Tetragonal InBPSb from first principles

This crystal was derived from InGaPSb (P-4m2; itself made from InSb by substitution) by replacing Ga by B.

PBEsol: plane-wave DFT (VASP), gave the structure
PET-MAD-S 1.6: machine-learned potential, relaxed for itself
r2SCAN: meta-GGA DFT (VASP), relaxed for itself

Computing times, on virtual CPUs of a shared AMD EPYC server
Method | k-points | One run
PBEsol (VASP) | 9×9×3 | 79 s on 1 CPU
r2SCAN (VASP) | 9×9×3 | 3.1 min on 1 CPU
mBEEF (VASP) | 9×9×3 | 2.7 min on 1 CPU
HSE06 (VASP) | 5×5×2 | 8.1 min on 8 CPUs
PET-MAD-S 1.6 | n/a | under 1 s on 1 CPU
One run is the wall time to compute the 8-atom cell from scratch, at fixed geometry with those k-points, plus any analysis of its bands, orbitals and charges, which differs between methods.

An atom moved by 0.9 Å as the cell relaxed, so its bonds may not be those that it was built with. The cell's proportions changed by 53% as it relaxed. A machine-learned potential finds that this structure, once disturbed, distorts and gains at least 46 meV per atom. PBEsol: This metal's shear constants change too much with the k-mesh or smearing to give. The formation energy's elemental references include orthorhombic P. The density of states is a broadened average over interpolated bands, and can be 20% or more from the value at the Fermi level itself.

{"space_group": "P-4m2 (No. 115)", "abc_angstrom": [3.347, 3.347, 14.624], "angles": [90, 90, 90], "sites": [["P", "2e", 0, 0, 0.1693], ["B", "2g", 0.5, 0, 0.1016], ["In", "2g", 0, 0.5, 0.3155], ["Sb", "1b", 0.5, 0.5, 0], ["Sb", "1c", 0.5, 0.5, 0.5]]}

At 0 K, PBEsol finds no imaginary vibration at the zone centre, though r2SCAN finds it unstable, with imaginary vibration at the zone centre (down to 35i cm⁻¹). In PBEsol it is unstable against its elements.

Property | Method and value
Formation energy (eV/atom) | PBEsol gives 0.193, PET-MAD-S 1.6 gives 0.169, r2SCAN gives 0.176
Volume per atom (Å³) | PBEsol gives 20.48, PET-MAD-S 1.6 gives 20.89, r2SCAN gives 20.94
Bulk modulus (GPa) | PBEsol gives 70
Density of states at E_F (states/eV per atom) | PBEsol gives 0.28, r2SCAN gives 0.27

It has no band gap in PBEsol. With 12×12×4 k-points in place of 9×9×3, PBEsol gives a density of states at E_F of 0.24 states/eV per atom.